Crystal record: Sr2CaMg6N6 (P-31m)

Sr2CaMg6N6 was built from SrMg2N2 (P-3m1) by replacing 33.3% of the Sr by Ca in an ordered pattern.

Method
Structure relaxed by r2SCAN in the program VASP. Also run on that structure: the hybrid HSE06 (Quantum ESPRESSO).

Computing times, on virtual CPUs of a shared Intel Xeon server
Method | k-points | One run
r2SCAN (VASP) | 5×5×4 | not given
GLLB-SC (GPAW) | 5×5×4 | 5.4 min on 2 CPUs
LMBJ (VASP) | 5×5×4 | not given
M06 (VASP) | 3×3×2 | not given
HSE06 (Quantum ESPRESSO) | 3×3×2 | not given
One run is the wall time to compute the 15-atom cell from scratch, at fixed geometry with those k-points, plus any analysis of its bands, orbitals and charges, which differs between methods.

For the thermal conductivity, force constants were fitted to randomly displaced supercells, with k-meshes of their own, for the phonons' Boltzmann equation with three-phonon, four-phonon and isotope scattering. The crystal is perfect, ordered and at its 0 K volume, and conduction and scattering by electrons are left out. With r2SCAN or PBEsol, half of about 90 measured crystals came within a fifth and nine in ten within a factor of 2, not counting the softest and most anharmonic, for which no value is given. Heat that tunnels between modes is added, by Wigner's formula. Where no program gave Born charges under r2SCAN, PBEsol's were used, which in eleven tests changed a value by up to 4%. A random alloy can conduct several times less than an ordered one, and tens of times less if its masses differ widely. A learned potential lacks long-range dipole forces, and is typically 10 to 25% from DFT.

Structure
The crystal is trigonal, P-31m (No. 162), with a = 6.211 Å, c = 6.259 Å. Its sites are N 6k (0, 0.6696, 0.277); Mg 6k (0, 0.3317, 0.367); Ca 1a (0, 0, 0); Sr 2c (1/3, 2/3, 0).

Properties
Method | Band gap (eV) | Formation energy (eV/atom) | Volume per atom (Å³) | Mean lattice thermal conductivity at 300 K (W/(m K))
r2SCAN | 2.51 | −0.946 | 13.94 | 8.3
HSE06 | 2.97 | n/a | n/a | n/a

In r2SCAN the gap is direct in this ordered cell; the valence edge is mainly N p; the conduction edge is mainly N s and Mg s. GLLB-SC in the program GPAW disagrees on the band gap, giving 3.98 eV. Local-orbital WC in the program SIESTA disagrees on the band gap, giving 1.76 eV.

Stability
At 0 K, r2SCAN finds no imaginary vibration at the zone centre. Its r2SCAN energy of mixing from SrMg2N2 and CaMg2N2 in the P-3m1 structure is +9 meV/atom.